Relaxed structures: Ru2Co3Ni5

The amount of Ir in Ru2Co3Ni5 was varied, by putting it in place of one Co atom (site 2 of 3) in cells of 40 and 20 atoms. In each cell the atoms and the lattice relaxed.

Ru2Co3Ni5 (P3m1), spin-polarized, relaxed in HSE06 (doubtful):
{"group": "P3m1", "cell": {"a": 2.571, "c": 21.051}, "sites": [["Co", "1b", "1/3", "2/3", 0.0528], ["Co", "1b", "1/3", "2/3", 0.8534], ["Co", "1c", "2/3", "1/3", 0.344], ["Ni", "1b", "1/3", "2/3", 0.2473], ["Ni", "1c", "2/3", "1/3", 0.1512], ["Ni", "1c", "2/3", "1/3", 0.548], ["Ni", "1c", "2/3", "1/3", 0.7524], ["Ni", "1c", "2/3", "1/3", 0.9545], ["Ru", "1b", "1/3", "2/3", 0.4451], ["Ru", "1b", "1/3", "2/3", 0.6514]]}

Ir substituting for Co (site 2 of 3) in Ru2Co3Ni5 (P3m1), 8.33% Ir, spin-polarized, relaxed in PBEsol:
{"group": "P3m1", "cell": {"a": 5.09, "c": 20.097}, "sites": [["Co", "1b", "1/3", "2/3", 0.0492], ["Co", "1b", "1/3", "2/3", 0.8555], ["Co", "3d", 0.333, 0.1665, 0.8555], ["Co", "3d", 0.3335, 0.1667, 0.0494], ["Co", "3d", 0.501, 0.0021, 0.3439], ["Ir", "1a", 0, 0, 0.3426], ["Ni", "1a", 0, 0, 0.1456], ["Ni", "1a", 0, 0, 0.5508], ["Ni", "1a", 0, 0, 0.7574], ["Ni", "1a", 0, 0, 0.9525], ["Ni", "1b", "1/3", "2/3", 0.2455], ["Ni", "3d", 0.0011, 0.5006, 0.5512], ["Ni", "3d", 0.0013, 0.5007, 0.1456], ["Ni", "3d", 0.3386, 0.1693, 0.2437], ["Ni", "3d", 0.5001, 0.0001, 0.9524], ["Ni", "3d", 0.5003, 0.0005, 0.7576], ["Ru", "1b", "1/3", "2/3", 0.4454], ["Ru", "1b", "1/3", "2/3", 0.6552], ["Ru", "3d", 0.3329, 0.1665, 0.6542], ["Ru", "3d", 0.3379, 0.1689, 0.4467]]}

Ir substituting for Co (site 2 of 3) in Ru2Co3Ni5 (P3m1), 16.7% Ir, spin-polarized, relaxed in PBEsol:
20
Lattice="2.5621 0 0 -1.2811 2.2189 0 0 0 40.1557" pbc="T T T"
Co 0 1.479 0.893
Ni 1.281 0.74 2.813
Ni 0 1.479 4.782
Ir 1.281 0.74 6.9
Ru 0 1.479 9.083
Ni 1.281 0.74 11.177
Ru 0 1.479 13.242
Ni 1.281 0.74 15.301
Co 0 1.479 17.26
Ni 1.281 0.74 19.201
Co 0 1.479 21.141
Ni 1.281 0.74 23.066
Ni 0 1.479 25.04
Co 1.281 0.74 26.973
Ru 0 1.479 28.985
Ni 1.281 0.74 31.077
Ru 0 1.479 33.145
Ni 1.281 0.74 35.207
Co 0 1.479 37.165
Ni 1.281 0.74 39.106
